Cu2AuTe6 (P-31m)

This crystal was modelled from Pd2AuTe6 (P-31m) by replacing Pd by Cu.

How was it computed?
Our DFT code relaxed the cell in r2SCAN, with our DFT code's soft PAW datasets, plane waves to 500 eV, Gaussian smearing of 0.1 eV. A copy was also relaxed with the hybrid HSE06 (our DFT code), PBEsol (our DFT code) and the hybrid HISS+SOC (our DFT code).

Computing times, on virtual CPUs of a shared AMD EPYC server
Method | k-points | One run
r2SCAN (our DFT code) | 5×5×6 | 86 s on 1 CPU
r2SCAN (GPAW) | 5×5×6 | not given
PBEsol (our DFT code) | 5×5×6 | 36 s on 1 CPU
r2SCAN (our DFT code, second run) | 5×5×6 | 32 s on 1 CPU
OFR2 (VASP) | 5×5×6 | not given
HSE06 (our DFT code) | 5×5×6 | 53 s on 6 CPUs
HISS+SOC (our DFT code) | 5×5×6 | 3.5 min on 16 CPUs
One run is the wall time to compute the 9-atom cell from scratch, at fixed geometry with those k-points, plus any analysis of its bands, orbitals and charges, which differs between methods.

HSE06 tends to make a metal's bands too wide and its moments too large, so a GGA is often nearer to measurement. HISS+SOC tends to make a metal's bands too wide and its moments too large, so a GGA is often nearer to measurement. HISS is a doubly range-separated hybrid on PBE, with exact exchange only at middle range. The density of states is a broadened average over interpolated bands, and can be 20% or more from the value at the Fermi level itself.

Where are the atoms?
data_Cu2AuTe6
_symmetry_space_group_name_H-M 'P-31m'
_symmetry_Int_Tables_number 162
_cell_length_a 7.047
_cell_length_b 7.047
_cell_length_c 5.141
_cell_angle_alpha 90
_cell_angle_beta 90
_cell_angle_gamma 120
loop_
_atom_site_label
_atom_site_fract_x
_atom_site_fract_y
_atom_site_fract_z
Cu1 0.3333 0.6667 0
Te1 0 0.3454 0.2773
Au1 0 0 0

What does the calculation predict?
Property | Method and value
Formation energy (eV/atom) | r2SCAN gives −0.013, HSE06 gives 0.009, PBEsol gives −0.053
Volume per atom (Å³) | r2SCAN gives 24.56, HSE06 gives 24.19, PBEsol gives 23.67, HISS+SOC gives 24.17
Bulk modulus (GPa) | PBEsol gives 77
Density of states at E_F (states/eV per atom) | r2SCAN gives 0.49, HSE06 gives 0.42, PBEsol gives 0.49, HISS+SOC gives 0.41
Shear modulus (GPa) | PBEsol gives 32
Debye temperature from elasticity (K) | PBEsol gives 227
Highest phonon at Γ (cm⁻¹) | HSE06 gives 161, PBEsol gives 167

It has no band gap in r2SCAN, and the states at the Fermi level are mainly Te p. It has none in HSE06 or HISS+SOC either.

What is known of its stability?
At 0 K, PBEsol finds no imaginary vibration at the zone centre, though HSE06 finds it unstable, with imaginary vibration at the zone centre (down to 49i cm⁻¹).